Computed properties of C7H5Sb (Pc)

This crystal was built from C7H5N (Pc) by replacing N by Sb.

We optimised the atoms and lattice with plane-wave r2SCAN+D3(BJ) in our DFT code, keeping the symmetry. We then ran the hybrid HISS+SOC (our DFT code) on the result. For comparison we relaxed it with the hybrid HSE06+D3 (VASP).

Computing times, on virtual CPUs of a shared AMD EPYC server
Method | k-points | One run
r2SCAN+D3(BJ) (our DFT code) | 9×6×3 | 3.6 min on 1 CPU
r2SCAN+D3(BJ) (VASP) | 9×6×3 | not given
r2SCAN (VASP) | 9×6×3 | not given
TASK (VASP) | 9×6×3 | not given
HSE06+D3 (VASP) | 5×3×2 | not given
HISS+SOC (our DFT code) | 5×3×2 | 4.9 min on 6 CPUs
One run is the wall time to compute the 26-atom cell from scratch, at fixed geometry with those k-points, plus any analysis of its bands, orbitals and charges, which differs between methods. Semilocal runs correct the energies, forces and stresses of HSE06+D3 (VASP) and HISS+SOC (our DFT code) for a coarse k-mesh, and a single run's time leaves them out.

An atom moved by 1.4 Å as the cell relaxed, so its bonds may not be those that it was built with. The cell's proportions changed by 30% as it relaxed. The formation energy's elemental references include diamond-cubic C. HSE06+D3 (VASP): In tests on layered crystals, this functional mostly had a layer's own lattice within 1%, but put the layers 2 to 3% too far apart. HISS is a doubly range-separated hybrid on PBE, with exact exchange only at middle range. The HSE06+D3 k-mesh is coarse, which can put its gap about 0.05 eV off.

Property | Method and value
Band gap (eV) | r2SCAN+D3(BJ) gives 1.49, HSE06+D3 gives 2.17, HISS+SOC gives 1.91
Formation energy (eV/atom) | r2SCAN+D3(BJ) gives 0.317
Volume per atom (Å³) | r2SCAN+D3(BJ) gives 13.04, HSE06+D3 gives 13.93

In r2SCAN+D3(BJ) the gap is indirect; the valence edge is mainly C p and Sb p; the conduction edge is mainly C p and Sb p.

In r2SCAN+D3(BJ) it is unstable against its elements.

Monoclinic, Pc (No. 7), with a = 3.986 Å, b = 5.761 Å, c = 15.161 Å, β = 103.1°
H 2a (0.334, 0.616, 0.0625), 2a (0.106, 0.108, 0.2486), 2a (0.822, 0.390, 0.1462), 2a (0.714, 0.628, 0.4848), 2a (0.676, 0.469, 0.3365)
C 2a (0.213, 0.217, 0.5684), 2a (0.221, 0.139, 0.6558), 2a (0.080, 0.071, 0.1773), 2a (0.913, 0.237, 0.1160), 2a (0.851, 0.227, 0.0227), 2a (0.390, 0.716, 0.2289), 2a (0.540, 0.587, 0.2873)
Sb 2a (0.003, 0.041, 0.4521)